Relaxed structures: SiGe

In SiGe, every Ge atom was replaced by C or Sn. Each began in the structure of SiGe, and the atoms and the lattice relaxed within its symmetry.

SiGe (P-6m2), relaxed in PBE (VASP):
{"group": "P-6m2", "cell": {"a": 3.944, "c": 6.509}, "sites": [["Ge", "2h", "1/3", "2/3", 0.3082], ["Si", "2g", 0, 0, 0.1827]]}

SiC (P-6m2), relaxed in PBE (VASP):
{"group": "P-6m2", "cell": {"a": 3.084, "c": 5.378}, "sites": [["C", "2h", "1/3", "2/3", 0.3483], ["Si", "2g", 0, 0, 0.2221]]}

SiSn (P-6m2), relaxed in PBE (VASP):
{"group": "P-6m2", "cell": {"a": 4.27, "c": 7.049}, "sites": [["Si", "2g", 0, 0, 0.169], ["Sn", "2h", "1/3", "2/3", 0.2964]]}
